Relaxed structures: Ti6ZnAs2

In Ti6ZnAs2, every Zn atom was replaced by Li or Ga. Each began in the structure of Ti6ZnAs2, and the atoms and the lattice relaxed within its symmetry.

Ti6ZnAs2 (P-62m), relaxed in AM05 (VASP):
{"group": "P-62m", "cell": {"a": 6.857, "c": 3.456}, "sites": [["As", "2d", "1/3", "2/3", 0.5], ["Ti", "3f", 0, 0.589, 0], ["Ti", "3g", 0, 0.2571, 0.5], ["Zn", "1a", 0, 0, 0]]}

Ti6ZnAs2 (P-62m), relaxed in r2SCAN+SOC (our DFT code):
{"group": "P-62m", "cell": {"a": 6.884, "c": 3.518}, "sites": [["As", "2d", "1/3", "2/3", 0.5], ["Ti", "3f", 0, 0.5892, 0], ["Ti", "3g", 0, 0.2551, 0.5], ["Zn", "1a", 0, 0, 0]]}

Ti6ZnAs2 (P-62m), relaxed in mBEEF (VASP):
{"group": "P-62m", "cell": {"a": 6.858, "c": 3.507}, "sites": [["As", "2d", "1/3", "2/3", 0.5], ["Ti", "3f", 0, 0.5886, 0], ["Ti", "3g", 0, 0.2564, 0.5], ["Zn", "1a", 0, 0, 0]]}

Ti6ZnAs2 (P-62m), relaxed in HSE06 (our DFT code):
{"group": "P-62m", "cell": {"a": 6.853, "c": 3.513}, "sites": [["As", "2d", "1/3", "2/3", 0.5], ["Ti", "3f", 0, 0.5885, 0], ["Ti", "3g", 0, 0.2558, 0.5], ["Zn", "1a", 0, 0, 0]]}

Ti6ZnAs2 (P-62m), relaxed in LDA (SIESTA):
{"group": "P-62m", "cell": {"a": 6.809, "c": 3.436}, "sites": [["As", "2d", "1/3", "2/3", 0.5], ["Ti", "3f", 0, 0.5895, 0], ["Ti", "3g", 0, 0.2561, 0.5], ["Zn", "1a", 0, 0, 0]]}

Ti6LiAs2 (P-62m), relaxed in PBEsol (our DFT code):
{"group": "P-62m", "cell": {"a": 6.877, "c": 3.382}, "sites": [["As", "2d", "1/3", "2/3", 0.5], ["Li", "1a", 0, 0, 0], ["Ti", "3f", 0, 0.5858, 0], ["Ti", "3g", 0, 0.2506, 0.5]]}

Ti6LiAs2 (P-62m), relaxed in mBEEF (VASP):
{"group": "P-62m", "cell": {"a": 6.897, "c": 3.402}, "sites": [["As", "2d", "1/3", "2/3", 0.5], ["Li", "1a", 0, 0, 0], ["Ti", "3f", 0, 0.5865, 0], ["Ti", "3g", 0, 0.2481, 0.5]]}

Ti6LiAs2 (P-62m), relaxed in HSE06 (our DFT code):
{"group": "P-62m", "cell": {"a": 6.904, "c": 3.389}, "sites": [["As", "2d", "1/3", "2/3", 0.5], ["Li", "1a", 0, 0, 0], ["Ti", "3f", 0, 0.5869, 0], ["Ti", "3g", 0, 0.2474, 0.5]]}

Ti6GaAs2 (P-62m), relaxed in PBEsol (our DFT code):
{"group": "P-62m", "cell": {"a": 6.809, "c": 3.528}, "sites": [["As", "2d", "1/3", "2/3", 0.5], ["Ga", "1a", 0, 0, 0], ["Ti", "3f", 0, 0.5896, 0], ["Ti", "3g", 0, 0.2565, 0.5]]}

Ti6GaAs2 (P-62m), relaxed in AM05 (VASP):
{"group": "P-62m", "cell": {"a": 6.814, "c": 3.521}, "sites": [["As", "2d", "1/3", "2/3", 0.5], ["Ga", "1a", 0, 0, 0], ["Ti", "3f", 0, 0.5897, 0], ["Ti", "3g", 0, 0.2567, 0.5]]}

Ti6GaAs2 (P-62m), relaxed in r2SCAN+SOC (our DFT code):
{"group": "P-62m", "cell": {"a": 6.838, "c": 3.589}, "sites": [["As", "2d", "1/3", "2/3", 0.5], ["Ga", "1a", 0, 0, 0], ["Ti", "3f", 0, 0.5903, 0], ["Ti", "3g", 0, 0.2542, 0.5]]}

Ti6GaAs2 (P-62m), relaxed in mBEEF (VASP):
{"group": "P-62m", "cell": {"a": 6.818, "c": 3.571}, "sites": [["As", "2d", "1/3", "2/3", 0.5], ["Ga", "1a", 0, 0, 0], ["Ti", "3f", 0, 0.589, 0], ["Ti", "3g", 0, 0.256, 0.5]]}

Ti6GaAs2 (P-62m), relaxed in HSE06 (our DFT code):
{"group": "P-62m", "cell": {"a": 6.797, "c": 3.591}, "sites": [["As", "2d", "1/3", "2/3", 0.5], ["Ga", "1a", 0, 0, 0], ["Ti", "3f", 0, 0.5897, 0], ["Ti", "3g", 0, 0.254, 0.5]]}

Ti6GaAs2 (P-62m), relaxed in LDA (SIESTA):
{"group": "P-62m", "cell": {"a": 6.769, "c": 3.502}, "sites": [["As", "2d", "1/3", "2/3", 0.5], ["Ga", "1a", 0, 0, 0], ["Ti", "3f", 0, 0.5902, 0], ["Ti", "3g", 0, 0.2559, 0.5]]}
